Relaxed structures: Nb3VO8

A uniaxial stress strained Nb3VO8 along [001]. Positive strain is tensile. Indices refer to the conventional cell of the ordered crystal (Cmmm). On the tetragonal axes of the simpler crystal in which V and Nb aren't told apart, [001] is of the type <001>. The atoms and the rest of the lattice relaxed, so that the only stress is the imposed one.

Nb3VO8 (Cmmm), spin-polarized, unstable to distortion according to a learned potential, relaxed in r2SCAN (VASP):
{"group": "Cmmm", "cell": {"a": 6.707, "b": 6.769, "c": 6.07}, "sites": [["Nb", "2a", 0, 0, 0], ["Nb", "4l", 0, 0.5, 0.2636], ["O", "4i", 0, 0.3003, 0], ["O", "4j", 0, 0.2934, 0.5], ["O", "8o", 0.2015, 0, 0.2415], ["V", "2d", 0, 0, 0.5]]}

Nb3VO8 (Cmmm), spin-polarized, unstable to distortion according to a learned potential, relaxed in PBEsol (VASP):
{"group": "Cmmm", "cell": {"a": 6.729, "b": 6.791, "c": 5.912}, "sites": [["Nb", "2a", 0, 0, 0], ["Nb", "4l", 0, 0.5, 0.2608], ["O", "4i", 0, 0.2957, 0], ["O", "4j", 0, 0.2899, 0.5], ["O", "8o", 0.2019, 0, 0.2477], ["V", "2d", 0, 0, 0.5]]}

Nb3VO8 (Cmmm), -1.2% uniaxial strain along [001], spin-polarized, relaxed in r2SCAN (VASP):
{"group": "Cmmm", "cell": {"a": 6.731, "b": 6.796, "c": 5.997}, "sites": [["Nb", "2a", 0, 0, 0], ["Nb", "4l", 0, 0.5, 0.2635], ["O", "4i", 0, 0.2992, 0], ["O", "4j", 0, 0.2921, 0.5], ["O", "8o", 0.2023, 0, 0.2423], ["V", "2d", 0, 0, 0.5]]}

Nb3VO8 (Cmmm), -1.2% uniaxial strain along [001], spin-polarized, relaxed in PBEsol (VASP):
{"group": "Cmmm", "cell": {"a": 6.753, "b": 6.82, "c": 5.841}, "sites": [["Nb", "2a", 0, 0, 0], ["Nb", "4l", 0, 0.5, 0.2603], ["O", "4i", 0, 0.2939, 0], ["O", "4j", 0, 0.2886, 0.5], ["O", "8o", 0.2027, 0, 0.2488], ["V", "2d", 0, 0, 0.5]]}

Nb3VO8 (Cmmm), +1.2% uniaxial strain along [001], spin-polarized, relaxed in r2SCAN (VASP):
{"group": "Cmmm", "cell": {"a": 6.681, "b": 6.743, "c": 6.143}, "sites": [["Nb", "2a", 0, 0, 0], ["Nb", "4l", 0, 0.5, 0.2638], ["O", "4i", 0, 0.3012, 0], ["O", "4j", 0, 0.2944, 0.5], ["O", "8o", 0.2008, 0, 0.2406], ["V", "2d", 0, 0, 0.5]]}

Nb3VO8 (Cmmm), +1.2% uniaxial strain along [001], spin-polarized, relaxed in PBEsol (VASP):
{"group": "Cmmm", "cell": {"a": 6.705, "b": 6.762, "c": 5.983}, "sites": [["Nb", "2a", 0, 0, 0], ["Nb", "4l", 0, 0.5, 0.2613], ["O", "4i", 0, 0.2973, 0], ["O", "4j", 0, 0.291, 0.5], ["O", "8o", 0.2012, 0, 0.2467], ["V", "2d", 0, 0, 0.5]]}

Nb3VO8 (Cmmm), +2.4% uniaxial strain along [001], spin-polarized, relaxed in r2SCAN (VASP):
{"group": "Cmmm", "cell": {"a": 6.656, "b": 6.716, "c": 6.216}, "sites": [["Nb", "2a", 0, 0, 0], ["Nb", "4l", 0, 0.5, 0.264], ["O", "4i", 0, 0.302, 0], ["O", "4j", 0, 0.2954, 0.5], ["O", "8o", 0.2002, 0, 0.2398], ["V", "2d", 0, 0, 0.5]]}

Nb3VO8 (Cmmm), +2.4% uniaxial strain along [001], spin-polarized, relaxed in PBEsol (VASP):
{"group": "Cmmm", "cell": {"a": 6.681, "b": 6.732, "c": 6.054}, "sites": [["Nb", "2a", 0, 0, 0], ["Nb", "4l", 0, 0.5, 0.2616], ["O", "4i", 0, 0.2989, 0], ["O", "4j", 0, 0.2922, 0.5], ["O", "8o", 0.2004, 0, 0.2458], ["V", "2d", 0, 0, 0.5]]}

Nb3VO8 (Cmmm), +2.4% uniaxial strain along [001], other dimensions held, spin-polarized, relaxed in r2SCAN (VASP):
{"group": "Cmmm", "cell": {"a": 6.707, "b": 6.769, "c": 6.216}, "sites": [["Nb", "2a", 0, 0, 0], ["Nb", "4l", 0, 0.5, 0.2635], ["O", "4i", 0, 0.3016, 0], ["O", "4j", 0, 0.2964, 0.5], ["O", "8o", 0.2007, 0, 0.239], ["V", "2d", 0, 0, 0.5]]}

Nb3VO8 (Cmmm), +2.4% uniaxial strain along [001], other dimensions held, spin-polarized, relaxed in PBEsol (VASP):
{"group": "Cmmm", "cell": {"a": 6.729, "b": 6.791, "c": 6.054}, "sites": [["Nb", "2a", 0, 0, 0], ["Nb", "4l", 0, 0.5, 0.261], ["O", "4i", 0, 0.2985, 0], ["O", "4j", 0, 0.2932, 0.5], ["O", "8o", 0.2007, 0, 0.2451], ["V", "2d", 0, 0, 0.5]]}
